Relaxed structures: Ge3Si7

One point defect at a time was put into Ge3Si7: Ge-on-Si antisite (site 2 of 7); Si vacancy (site 4 of 7); Si-on-Ge antisite (next to 4 Ge). The perfect cell has 40 atoms. Its lattice was held, and the atoms relaxed.

A neutral Ge-on-Si antisite (site 2 of 7) in Ge3Si7 (R3m), 40-atom cell, relaxed in PBEsol (Quantum ESPRESSO):
{"group": "R3m", "cell": {"a": 7.777, "c": 47.604}, "sites": [["Ge", "3a", 0, 0, 0.2987], ["Ge", "3a", 0, 0, 0.4505], ["Ge", "3a", 0, 0, 0.6498], ["Ge", "3a", 0, 0, 0.7011], ["Ge", "9b", 0.0001, 0.5001, 0.7016], ["Ge", "9b", 0.0002, 0.5001, 0.6501], ["Ge", "9b", 0.1669, 0.3338, 0.6318], ["Si", "3a", 0, 0, 0.0518], ["Si", "3a", 0, 0, 0.1012], ["Si", "3a", 0, 0, 0.2484], ["Si", "3a", 0, 0, 0.5008], ["Si", "3a", 0, 0, 0.8493], ["Si", "3a", 0, 0, 0.8988], ["Si", "9b", 0, 0.5, 0.4505], ["Si", "9b", 0.0001, 0.5, 0.5], ["Si", "9b", 0.0006, 0.5003, 0.899], ["Si", "9b", 0.0008, 0.5004, 0.8496], ["Si", "9b", 0.1668, 0.3336, 0.5814], ["Si", "9b", 0.1671, 0.3342, 0.385], ["Si", "9b", 0.1687, 0.3374, 0.4342]]}

A neutral Si vacancy (site 4 of 7) in Ge3Si7 (R3m), 40-atom cell, relaxed in PBEsol (Quantum ESPRESSO):
{"group": "R3m", "cell": {"a": 7.777, "c": 47.604}, "sites": [["Ge", "3a", 0, 0, 0.2993], ["Ge", "3a", 0, 0, 0.6467], ["Ge", "3a", 0, 0, 0.6999], ["Ge", "9b", 0.003, 0.5015, 0.703], ["Ge", "9b", 0.0033, 0.5017, 0.6509], ["Ge", "9b", 0.1716, 0.3432, 0.6288], ["Si", "3a", 0, 0, 0.0556], ["Si", "3a", 0, 0, 0.1063], ["Si", "3a", 0, 0, 0.2486], ["Si", "3a", 0, 0, 0.4516], ["Si", "3a", 0, 0, 0.5014], ["Si", "3a", 0, 0, 0.8668], ["Si", "9b", 0.0024, 0.5012, 0.8504], ["Si", "9b", 0.0082, 0.5041, 0.4544], ["Si", "9b", 0.0173, 0.5086, 0.5048], ["Si", "9b", 0.1676, 0.3351, 0.2329], ["Si", "9b", 0.1679, 0.3358, 0.436], ["Si", "9b", 0.1686, 0.3372, 0.3861], ["Si", "9b", 0.1779, 0.3559, 0.5776]]}

A neutral Si-on-Ge antisite (next to 4 Ge) in Ge3Si7 (R3m), 40-atom cell, relaxed in PBEsol (Quantum ESPRESSO):
{"group": "R3m", "cell": {"a": 7.777, "c": 47.604}, "sites": [["Ge", "3a", 0, 0, 0.2985], ["Ge", "3a", 0, 0, 0.7005], ["Ge", "9b", 0, 0.5, 0.6501], ["Ge", "9b", 0.0044, 0.5022, 0.2988], ["Ge", "9b", 0.1667, 0.3335, 0.0349], ["Si", "3a", 0, 0, 0.0518], ["Si", "3a", 0, 0, 0.1012], ["Si", "3a", 0, 0, 0.2481], ["Si", "3a", 0, 0, 0.4502], ["Si", "3a", 0, 0, 0.4998], ["Si", "3a", 0, 0, 0.65], ["Si", "3a", 0, 0, 0.8497], ["Si", "3a", 0, 0, 0.8993], ["Si", "9b", 0.0002, 0.5001, 0.4506], ["Si", "9b", 0.0003, 0.5002, 0.5001], ["Si", "9b", 0.0007, 0.5004, 0.2484], ["Si", "9b", 0.1668, 0.3336, 0.2322], ["Si", "9b", 0.1668, 0.3336, 0.1827], ["Si", "9b", 0.167, 0.3341, 0.4343], ["Si", "9b", 0.1673, 0.3345, 0.3849]]}
